Computed properties of CuCd2ScTe4 (I-42m)

This crystal was built from CuCd2GaTe4 (I-42m) by replacing Ga by Sc.

Method
VASP relaxed the cell in HSE06, with PBE PAW potentials (Sc_sv, Cu, Cd, Te_GW), a 500 eV cutoff, Gaussian smearing of 0.02 eV, 25% exact exchange screened at 0.2 1/Å, and energies, forces and stresses corrected to twice the k-points along each axis by r2SCAN's change. A copy was also relaxed with r2SCAN (VASP) and the machine-learned potential PET-MAD-S 1.6.

Computing times, on virtual CPUs of a shared Intel Xeon server
Method | k-points | One run
HSE06 (VASP) | 2×2×2 | 13 min on 2 CPUs
r2SCAN (VASP) | 6×6×6 | 3.8 min on 8 CPUs
LAK (VASP) | 6×6×6 | 16 min on 2 CPUs
HSE03 (VASP) | 3×3×3 | 5.6 min on 16 CPUs
PET-MAD-S 1.6 | n/a | under 1 s on 1 CPU
One run is the wall time to compute the 8-atom cell from scratch, at fixed geometry with those k-points, plus any analysis of its bands, orbitals and charges, which differs between methods. Semilocal runs correct the energies, forces and stresses of HSE06 (VASP) and HSE03 (VASP) for a coarse k-mesh, and a single run's time leaves them out.

Spin-orbit coupling is left out of the properties listed below, though the crystal holds Te. The HSE06 k-mesh is coarse, which can put its gap about 0.1 eV off.

Structure
The crystal is tetragonal (I-42m). Its primitive cell in POSCAR format:
CuCd2ScTe4
1.0
-3.2129 3.2129 6.3869
3.2129 -3.2129 6.3869
3.2129 3.2129 -6.3869
Cu Sc Cd Te
1 1 2 4
Direct
0 0 0
0.5 0.5 0
0.25 0.75 0.5
0.75 0.25 0.5
0.8781 0.3554 0
0.6446 0.6446 0.5227
0.3554 0.8781 0
0.1219 0.1219 0.4773

Properties
Property | HSE06 | r2SCAN | PET-MAD-S 1.6
Band gap (eV) | 2.09 | 1.34 | n/a
Formation energy (eV/atom) | −0.704 | −0.660 | −0.683
Volume per atom (Å³) | 32.96 | 32.76 | 32.59
Bulk modulus (GPa) | 42 | 44 | 44
Harmonic-mean electron mass (m_e) | n/a | 0.522 | n/a
Harmonic-mean hole mass (m_e) | n/a | 2.18 | n/a

In HSE06 the gap is indirect; the conduction edge is mainly Sc d. The hybrid HSE03 in the program VASP disagrees on the harmonic-mean hole mass, giving 3.41 m_e. GAM in the program VASP disagrees on the formation energy, giving −0.379 eV/atom.

Stability
At 0 K, PBEsol in the program GPAW finds no imaginary vibration at the zone centre.